Relaxed structures: HgS

In HgS, a fraction x of the S atoms was replaced by Se. Every composition used one cell of 8 atoms with 4 of these sites, and the atoms and the lattice relaxed.

HgS (F-43m), relaxed in revPBE (SIESTA):
{"group": "F-43m", "cell": {"a": 6.065}, "sites": [["Hg", "4a", 0, 0, 0], ["S", "4c", 0.25, 0.25, 0.25]]}

Hg4SeS3 (P-43m), relaxed in revPBE (SIESTA):
{"group": "P-43m", "cell": {"a": 6.135}, "sites": [["Hg", "4e", 0.2565, 0.2565, 0.7435], ["S", "3c", 0, 0.5, 0.5], ["Se", "1a", 0, 0, 0]]}

Hg2SeS (P-4m2), relaxed in revPBE (SIESTA):
{"group": "P-4m2", "cell": {"a": 4.382, "c": 6.219}, "sites": [["Hg", "2g", 0, 0.5, 0.2372], ["S", "1a", 0, 0, 0], ["Se", "1c", 0.5, 0.5, 0.5]]}

Hg4Se3S (P-43m), relaxed in revPBE (SIESTA):
{"group": "P-43m", "cell": {"a": 6.273}, "sites": [["Hg", "4e", 0.2437, 0.2437, 0.7563], ["S", "1a", 0, 0, 0], ["Se", "3c", 0, 0.5, 0.5]]}

HgSe (F-43m), relaxed in revPBE (SIESTA):
{"group": "F-43m", "cell": {"a": 6.343}, "sites": [["Hg", "4a", 0, 0, 0], ["Se", "4c", 0.25, 0.25, 0.25]]}
